Relaxed structures: TaNbC2

The amount of O in TaNbC2 was varied, by putting it in place of one C atom (next to 3 Nb and 2 Ta) in cells of 32, 16 and 8 atoms. In each cell the atoms and the lattice relaxed.

O substituting for C (next to 3 Nb and 2 Ta) in TaNbC2 (P-6m2), 6.25% O, relaxed in PBE (VASP):
{"group": "P-6m2", "cell": {"a": 7.414, "c": 8.869}, "sites": [["C", "1b", 0, 0, 0.5], ["C", "2i", "2/3", "1/3", 0.2504], ["C", "3j", 0.0071, 0.5036, 0], ["C", "3k", 0.0016, 0.5008, 0.5], ["C", "6n", 0.1646, 0.3292, 0.2497], ["Nb", "1e", "2/3", "1/3", 0], ["Nb", "1f", "2/3", "1/3", 0.5], ["Nb", "3j", 0.1676, 0.3353, 0], ["Nb", "3k", 0.1682, 0.3364, 0.5], ["O", "1a", 0, 0, 0], ["Ta", "2g", 0, 0, 0.2627], ["Ta", "6n", 0.0008, 0.5004, 0.2493]]}

O substituting for C (next to 3 Nb and 2 Ta) in TaNbC2 (P-6m2), 12.5% O, relaxed in PBE (VASP):
16
Lattice="-3.6827 0 -4.4417 3.6827 0 -4.4417 -3.6827 -6.45 0" pbc="T T T"
Nb -1.86 -5.399 -6.918
O -3.683 -4.289 -6.918
Nb 0 -2.132 -6.918
C -1.877 -1.047 -6.918
Ta 0 -4.305 -4.816
C -5.524 -5.355 -4.697
C -1.841 -5.355 -4.697
C -3.683 -2.182 -4.701
C 0 -2.182 -4.693
Ta -1.841 -1.065 -4.697
Ta 1.841 -1.065 -4.697
Ta -3.683 -4.305 -4.578
Nb -1.823 -5.399 -2.476
C -3.683 -4.33 -2.476
Nb 0 -2.144 -2.476
C -1.806 -1.047 -2.476

O substituting for C (next to 3 Nb and 2 Ta) in TaNbC2 (P-6m2), 25% O, relaxed in PBE (VASP):
8
Lattice="3.711 0 0 -1.8555 3.2138 0 0 0 8.821" pbc="T T T"
Nb 1.856 1.071 1.952
O 0 2.143 1.952
C 1.856 1.071 4.161
Ta 0 2.143 4.203
Nb 1.856 1.071 6.362
C 0 2.143 6.362
Ta 0 2.143 8.521
C 1.856 1.071 8.564
